Relaxed structures: Li2MnO2

Films of Li2MnO2 with (0001) faces were cut to different thicknesses. Each has the bulk's composition, and bare surfaces. The in-plane lattice was held at the bulk's, and all atoms relaxed.

The (0001) surface of Li2MnO2 (P-3m1), 5.2 Å film, spin-polarized, relaxed in PBEsol (Quantum ESPRESSO):
5
Lattice="3.1673 0 0 -1.5836 2.7429 0 0 0 16.8388" pbc="T T F"
Li 0 1.829 6.517
O 1.584 0.914 7.138
Mn 0 0 8.419
O 0 1.829 9.701
Li 1.584 0.914 10.322

The (0001) surface of Li2MnO2 (P-3m1), 10.5 Å film, spin-polarized, relaxed in PBEsol (Quantum ESPRESSO):
10
Lattice="3.1673 0 0 -1.5836 2.7429 0 0 0 22.0724" pbc="T T F"
Li 0 1.829 6.512
O 1.584 0.914 7.138
Mn 0 0 8.416
O 0 1.829 9.703
Li 1.584 0.914 10.337
Li 0 1.829 11.736
O 1.584 0.914 12.369
Mn 0 0 13.657
O 0 1.829 14.935
Li 1.584 0.914 15.561

The (0001) surface of Li2MnO2 (P-3m1), 15.7 Å film, spin-polarized, relaxed in PBEsol (Quantum ESPRESSO):
15
Lattice="3.1673 0 0 -1.5836 2.7429 0 0 0 27.306" pbc="T T F"
Li 0 1.829 6.513
O 1.584 0.914 7.139
Mn 0 0 8.417
O 0 1.829 9.704
Li 1.584 0.914 10.337
Li 0 1.829 11.733
O 1.584 0.914 12.369
Mn 0 0 13.653
O 0 1.829 14.937
Li 1.584 0.914 15.573
Li 0 1.829 16.969
O 1.584 0.914 17.602
Mn 0 0 18.889
O 0 1.829 20.167
Li 1.584 0.914 20.793
